Crystal record: HfWCS (P-6m2)

This crystal was built from HfNbCS (P-6m2) by replacing Nb by W.

Our DFT code relaxed the cell in r2SCAN, with our DFT code's soft PAW datasets, plane waves to 500 eV, Gaussian smearing of 0.1 eV. A copy was also relaxed with PBEsol (our DFT code) and the machine-learned potential PET-MAD-S 1.6.

Computing times, on virtual CPUs of a shared AMD EPYC server
Method | k-points | One run
r2SCAN (our DFT code) | 13×13×3 | 46 s on 1 CPU
PBEsol (our DFT code) | 13×13×3 | 26 s on 1 CPU
r2SCAN+SOC (our DFT code) | 13×13×3 | 1.8 min on 1 CPU
HSE06 (our DFT code) | 11×11×3 | 50 s on 6 CPUs
HISS (our DFT code) | 11×11×3 | 47 s on 6 CPUs
PET-MAD-S 1.6 | n/a | under 1 s on 1 CPU
One run is the wall time to compute the 8-atom cell from scratch, at fixed geometry with those k-points, plus any analysis of its bands, orbitals and charges, which differs between methods.

The formation energy's elemental references include diamond-cubic C and the S8 molecule. The density of states is a broadened average over interpolated bands, and can be 20% or more from the value at the Fermi level itself.

Formation energy (eV/atom): r2SCAN gives −0.749, PBEsol gives −0.741, PET-MAD-S 1.6 gives −0.775
Volume per atom (Å³): r2SCAN gives 13.87, PBEsol gives 13.51, PET-MAD-S 1.6 gives 13.91
Bulk modulus (GPa): PBEsol gives 211, PET-MAD-S 1.6 gives 171
Density of states at E_F (states/eV per atom): r2SCAN gives 0.41, PBEsol gives 0.43

It has no band gap in r2SCAN, and the states at the Fermi level are mainly W d. It has none in HSE06 or HISS either. VdW-DF2 in the program VASP disagrees on the volume per atom, giving 15.12 Å³.

At 0 K, PBEsol finds an imaginary vibration in a supercell of 400 atoms, which may only come from too few k-points.

data_HfWCS
_symmetry_space_group_name_H-M 'P-6m2'
_symmetry_Int_Tables_number 187
_cell_length_a 3.329
_cell_length_b 3.329
_cell_length_c 11.559
_cell_angle_alpha 90
_cell_angle_beta 90
_cell_angle_gamma 120
loop_
_atom_site_label
_atom_site_fract_x
_atom_site_fract_y
_atom_site_fract_z
C1 0.3333 0.6667 0.2385
S1 0.6667 0.3333 0
S2 0 0 0.5
W1 0 0 0.1548
Hf1 0.6667 0.3333 0.3417